Crystal record: PdFeCo3Ni3 (P4mm)

PdFeCo3Ni3 was built from MnFeCo3Ni3 (P4mm; itself made from Ni3Fe by substitution) by replacing Mn by Pd.

We optimised the atoms and lattice with plane-wave PBE in GPAW, keeping the symmetry. For comparison we relaxed it with the machine-learned potential PET-OMat-S.

Computing times, on virtual CPUs of a shared server
Method | k-points | Work | Runs | Total CPU time
PBE (GPAW) | 10×10×5 | 4 cells of 8 atoms, relaxed | 25 | 8.3 h
PET-OMat-S | n/a | 4 cells of 8 atoms, relaxed, with phonons and elastic constants | 198 | 1.1 min
This crystal was computed as one of a series. A total includes any relaxation, mostly from another method's geometry, and further runs for band edges, spin states, other properties or references, whose cells and meshes can differ.

The density of states is a broadened average over interpolated bands, and can be 20% or more from the value at the Fermi level itself. The spins were started parallel, and another order may lie lower.

The crystal is tetragonal, P4mm (No. 99), with a = 3.591 Å, c = 7.230 Å. Its sites are Pd 1a (0, 0, 0.001); Fe 1a (0, 0, 0.502); Co 2c (0, 1/2, 0.257), 1b (1/2, 1/2, 0.500); Ni 2c (0, 1/2, 0.740), 1b (1/2, 1/2, 0.003).

Property | Method and value
Formation energy (eV/atom) | PBE gives 0.006, PET-OMat-S gives 0.002
Spin moment per atom (μB) | PBE gives 1.26
Volume per atom (Å³) | PBE gives 11.65, PET-OMat-S gives 11.54
Bulk modulus (GPa) | PET-OMat-S gives 183
Density of states at E_F (states/eV per atom) | PBE gives 1.15

It has no band gap in PBE, and the states at the Fermi level are mainly Co d and Ni d.

At 0 K, PET-OMat-S finds no imaginary vibration in a supercell of 32 atoms.